Computed properties of IrCo2NiGe4 (P4/mmm)

This crystal was built from IrCo2NiAl4 (P4/mmm; itself made from CoNiAl2 by substitution) by replacing Al by Ge.

How was it computed?
PBEsol: plane-wave DFT (VASP), gave the structure
PET-OMat-S: machine-learned potential, relaxed for itself

Computing times, on virtual CPUs of a shared Intel Xeon server
Method | k-points | One run
PBEsol (VASP) | 12×12×3 | 2 min on 2 CPUs
PET-OMat-S | n/a | under 1 s on 1 CPU
One run is the wall time to compute the 8-atom cell from scratch, at fixed geometry with those k-points, plus any analysis of its bands, orbitals and charges, which differs between methods.

A machine-learned potential finds that this structure, once disturbed, distorts and gains at least 105 meV per atom. The properties listed below are for a state with no moment on Co or Ni. The density of states is a broadened average over interpolated bands, and can be 20% or more from the value at the Fermi level itself.

Where are the atoms?
The crystal is tetragonal (P4/mmm). Its primitive cell in extended XYZ format, in Å:
8
Lattice="2.9177 0 0 0 2.9177 0 0 0 11.8829" pbc="T T T"
Ge 0 0 1.462
Ge 0 0 10.421
Ge 0 0 7.61
Ge 0 0 4.273
Co 1.459 1.459 8.98
Co 1.459 1.459 2.903
Ni 1.459 1.459 0
Ir 1.459 1.459 5.941

What does the calculation predict?
Method | Formation energy (eV/atom) | Volume per atom (Å³) | Bulk modulus (GPa) | Density of states at E_F (states/eV per atom)
PBEsol | −0.089 | 12.64 | n/a | 0.71
PET-OMat-S | −0.016 | 13.29 | 140 | n/a

It has no band gap in PBEsol, and the states at the Fermi level are mainly Co d.

What is known of its stability?
At 0 K, PET-OMat-S finds it unstable, with imaginary vibration in a supercell of 32 atoms (down to 27i cm⁻¹).